Relaxed structures: CaLaRu2Sn2

In CaLaRu2Sn2, one Sn atom in 8 (site 2 of 2) was replaced by Ga or Bi. All runs used one cell of 24 atoms, in which the atoms and the lattice relaxed.

CaLaRu2Sn2 (P4mm), relaxed in PBEsol (VASP):
{"group": "P4mm", "cell": {"a": 4.54, "c": 6.912}, "sites": [["Ca", "1a", 0, 0, 0.0004], ["La", "1b", 0.5, 0.5, 0.5948], ["Ru", "2c", 0, 0.5, 0.2994], ["Sn", "1a", 0, 0, 0.5016], ["Sn", "1b", 0.5, 0.5, 0.0953]]}

Ga substituting for Sn (site 2 of 2) in CaLaRu2Sn2 (P4mm), 1 in 8, relaxed in r2SCAN (VASP):
{"group": "I4mm", "cell": {"a": 9.164, "c": 13.891}, "sites": [["Ca", "8c", 0.2461, 0.2461, 0.7491], ["Ga", "2a", 0, 0, 0.6846], ["La", "2a", 0, 0, 0.4531], ["La", "2a", 0, 0, 0.9511], ["La", "4b", 0, 0.5, 0.4545], ["Ru", "8d", 0, 0.2455, 0.6014], ["Ru", "8d", 0, 0.2488, 0.1022], ["Sn", "2a", 0, 0, 0.204], ["Sn", "4b", 0, 0.5, 0.2006], ["Sn", "8c", 0.2486, 0.2486, 0.0012]]}

Ga substituting for Sn (site 2 of 2) in CaLaRu2Sn2 (P4mm), 1 in 8, relaxed in PBEsol (VASP):
{"group": "I4mm", "cell": {"a": 9.058, "c": 13.753}, "sites": [["Ca", "8c", 0.246, 0.246, 0.7501], ["Ga", "2a", 0, 0, 0.6867], ["La", "2a", 0, 0, 0.4531], ["La", "2a", 0, 0, 0.9503], ["La", "4b", 0, 0.5, 0.4541], ["Ru", "8d", 0, 0.2458, 0.6013], ["Ru", "8d", 0, 0.2486, 0.1019], ["Sn", "2a", 0, 0, 0.2054], ["Sn", "4b", 0, 0.5, 0.2022], ["Sn", "8c", 0.2487, 0.2487, 0.9994]]}

Bi substituting for Sn (site 2 of 2) in CaLaRu2Sn2 (P4mm), 1 in 8, relaxed in r2SCAN (VASP):
{"group": "I4mm", "cell": {"a": 9.191, "c": 13.994}, "sites": [["Bi", "2a", 0, 0, 0.7106], ["Ca", "8c", 0.2476, 0.2476, 0.2482], ["La", "2a", 0, 0, 0.4527], ["La", "2a", 0, 0, 0.9554], ["La", "4b", 0, 0.5, 0.4523], ["Ru", "8d", 0, 0.2502, 0.0997], ["Ru", "8d", 0, 0.2504, 0.6001], ["Sn", "2a", 0, 0, 0.2003], ["Sn", "4b", 0, 0.5, 0.2003], ["Sn", "8c", 0.2493, 0.2493, 0.5005]]}

Bi substituting for Sn (site 2 of 2) in CaLaRu2Sn2 (P4mm), 1 in 8, relaxed in PBEsol (VASP):
{"group": "I4mm", "cell": {"a": 9.081, "c": 13.864}, "sites": [["Bi", "2a", 0, 0, 0.7118], ["Ca", "8c", 0.2474, 0.2474, 0.2494], ["La", "2a", 0, 0, 0.4522], ["La", "2a", 0, 0, 0.9553], ["La", "4b", 0, 0.5, 0.4519], ["Ru", "8d", 0, 0.2502, 0.6], ["Ru", "8d", 0, 0.2503, 0.0994], ["Sn", "2a", 0, 0, 0.2016], ["Sn", "4b", 0, 0.5, 0.2018], ["Sn", "8c", 0.2492, 0.2492, 0.4987]]}
